Computed properties of Ge3Sb2Se3Te3 (R3m)

The starting structure is that of Ge3Sb2Te6 (R3m), with 1/2 of the Te replaced by Se in one ordered arrangement.

r2SCAN+rVV10: meta-GGA DFT (VASP), gave the structure
HSE06: hybrid DFT (VASP), at the r2SCAN+rVV10 geometry

Computing times, on virtual CPUs of a shared Intel Xeon server
Method | k-points | One run
r2SCAN+rVV10 (VASP) | 8×8×8 | 7.4 min on 16 CPUs
SCAN (VASP) | 8×8×8 | 55 min on 2 CPUs
SCAN+rVV10 (VASP) | 8×8×8 | 8.4 min on 6 CPUs
HSE06 (VASP) | 8×8×8 | 11 h on 16 CPUs
One run is the wall time to compute the 11-atom cell from scratch, at fixed geometry with those k-points, plus any analysis of its bands, orbitals and charges, which differs between methods. HSE06 (VASP) takes its exact exchange from every second k-point along each axis.

HSE06 tends to make a metal's bands too wide and its moments too large, so a GGA is often nearer to measurement. The density of states is a broadened average over interpolated bands, and can be 20% or more from the value at the Fermi level itself.

Formation energy (eV/atom): r2SCAN+rVV10 gives −0.116
Volume per atom (Å³): r2SCAN+rVV10 gives 27.10
Density of states within 0.4 eV of E_F (states/eV per atom): r2SCAN+rVV10 gives 0.22, HSE06 gives 0.16

It has no band gap in r2SCAN+rVV10. It has none in HSE06 either.

{"space_group": "R3m (No. 160, hexagonal axes)", "abc_angstrom": [4.072, 4.072, 62.296], "angles": [90, 90, 120], "sites": [["Ge", "3a", 0, 0, 0.4565], ["Ge", "3a", 0, 0, 0.7354], ["Ge", "3a", 0, 0, 0.6466], ["Se", "3a", 0, 0, 0.1032], ["Se", "3a", 0, 0, 0.8225], ["Se", "3a", 0, 0, 0.3824], ["Sb", "3a", 0, 0, 0.9146], ["Sb", "3a", 0, 0, 0.1809], ["Te", "3a", 0, 0, 0.5468], ["Te", "3a", 0, 0, 0.2769], ["Te", "3a", 0, 0, 0.0032]]}